Relaxed structures: Ta4NbC5

Shear strain was applied to Ta4NbC5 between [001] and [110]. The strain is the decrease of the right angle between them, in hundredths of a radian. Indices refer to the conventional cell of the ordered crystal (I4/mmm). On the cubic axes of the simpler crystal in which Nb and Ta aren't told apart, [001] is of the type <100> and [110] is of the type <100>. Only the atoms relaxed in the strained cells.

Ta4NbC5 (I4/mmm), +1.2% shear strain between [001] and [110], relaxed in PBE (VASP):
{"group": "C2/m", "cell": {"a": 4.48, "b": 4.48, "c": 11.39, "beta": 100.65}, "sites": [["C", "2b", 0, 0.5, 0], ["C", "4i", 0.1005, 0, 0.2008], ["C", "4i", 0.1999, 0.5, 0.3998], ["Nb", "2a", 0, 0, 0], ["Ta", "4i", 0.0995, 0.5, 0.1989], ["Ta", "4i", 0.2001, 0, 0.4001]]}

Ta4NbC5 (I4/mmm), +2.4% shear strain between [001] and [110], relaxed in PBE (VASP):
{"group": "C2/m", "cell": {"a": 4.48, "b": 4.48, "c": 11.365, "beta": 99.99}, "sites": [["C", "2b", 0, 0.5, 0], ["C", "4i", 0.1007, 0, 0.2008], ["C", "4i", 0.2, 0.5, 0.3998], ["Nb", "2a", 0, 0, 0], ["Ta", "4i", 0.0996, 0.5, 0.1989], ["Ta", "4i", 0.2002, 0, 0.4001]]}

Ta4NbC5 (I4/mmm), +3.6% shear strain between [001] and [110], relaxed in PBE (VASP):
{"group": "C2/m", "cell": {"a": 4.481, "b": 4.48, "c": 11.339, "beta": 99.33}, "sites": [["C", "2b", 0, 0.5, 0], ["C", "4i", 0.1008, 0, 0.2008], ["C", "4i", 0.2001, 0.5, 0.3998], ["Nb", "2a", 0, 0, 0], ["Ta", "4i", 0.0997, 0.5, 0.1989], ["Ta", "4i", 0.2003, 0, 0.4001]]}
